Hexagonal BeEr3CrS7 from first principles

The starting structure is Materials Project mp-1192242.

VASP relaxed the atoms and the lattice in PBE, with PBE PAW potentials (Be, S, Cr_pv, Er_3), a 520 eV cutoff, Gaussian smearing of 0.05 eV and 3×3×4 k-points along the computed cell's own vectors. The spins are collinear and spin–orbit coupling is left out, so no moment has an orbital part. An atom's moment is the part within a sphere round it, so the atoms' moments needn't add up to the cell's. In a test, such moments on V to Ni lay typically 0.2 to 0.4 μB from measured ordered moments. In a test, a search of spin orders like the one below ended with antiparallel spins for three in four known antiferromagnets, and with parallel ones for seven in eight ferromagnets.

Computing times, on virtual CPUs of a shared server
Method | k-points | Work | Runs | Total CPU time
PBE (VASP) | 3×3×4 | 1 cell of 24 atoms, relaxed | 5 | 2.4 h
A total includes any relaxation, mostly from another method's geometry, and further runs for band edges, spin states, other properties or references, whose cells and meshes can differ.

The 4f electrons of Er are frozen in the core, as in Er³⁺, so no computed moment includes theirs. By Hund's rules the free ion has 9 μB, from spin and orbit together, and a crystal's field can lower that. The PBE formation energy is against the pure elements, each relaxed by the same method. It includes the fitted corrections of Wang et al. (2021) that the Materials Project uses: −0.503 eV for each S. In a test on known compounds, such values lay typically 0.05 eV per atom from measured enthalpies, and over 0.18 in one case of ten. It doesn't show whether the crystal is stable against other compounds.

The crystal is hexagonal (P63). Its 24-atom cell in extended XYZ format, in Å:
24
Lattice="9.4944 0 0 -4.7472 8.2224 0 0 0 6.0033" pbc="T T T"
Be 4.747 2.741 2.171
Be 0 5.482 5.172
S 7.946 1.072 1.098
S 4.593 6.345 1.098
S 1.703 0.805 1.098
S -3.199 7.15 4.099
S 0.154 1.877 4.099
S 3.044 7.417 4.099
S 5.021 0.819 2.98
S 6.275 3.939 2.98
S 2.945 3.465 2.98
S -0.274 7.404 5.981
S -1.528 4.283 5.981
S 1.802 4.758 5.981
S 4.747 2.741 0.062
S 0 5.482 3.063
Cr 0 0 5.633
Cr 0 0 2.631
Er 6.881 1.969 4.643
Er 4.349 4.974 4.643
Er 3.012 1.279 4.643
Er -2.134 6.253 1.641
Er 0.399 3.248 1.641
Er 1.735 6.944 1.641

Spin moments in μB, without the 4f electrons of Er, in the same order of atoms:
PBE: 0.00 0.00 −0.02 −0.02 −0.02 0.02 0.02 0.02 0.00 0.00 0.00 0.00 0.00 0.00 0.00 0.00 2.62 −2.62 0.00 0.00 0.00 0.00 0.00 0.00

Net spin moment of the 24-atom cell, without the 4f electrons of Er: PBE gives 0.00 μB
Formation energy: PBE gives −1.869 eV/atom
Volume: PBE gives 19.53 Å³ per atom

In PBE the state given has antiparallel spins that cancel, and a gap at the computed k-points. Its spins started with sizes of 4 μB on Cr. The crystal was first relaxed from a start with parallel spins, and one other pattern of signs was then tried at that geometry. That lay 112 meV per atom of Cr below the first state, so it was relaxed in its turn and is the one given. The first had parallel spins, with a net moment of 6.00 μB for this cell. An order that wasn't tried may lie lower. The relaxation kept the symmetry of the atoms and their starting spins. Any distortions of under 0.02 Å were then averaged out.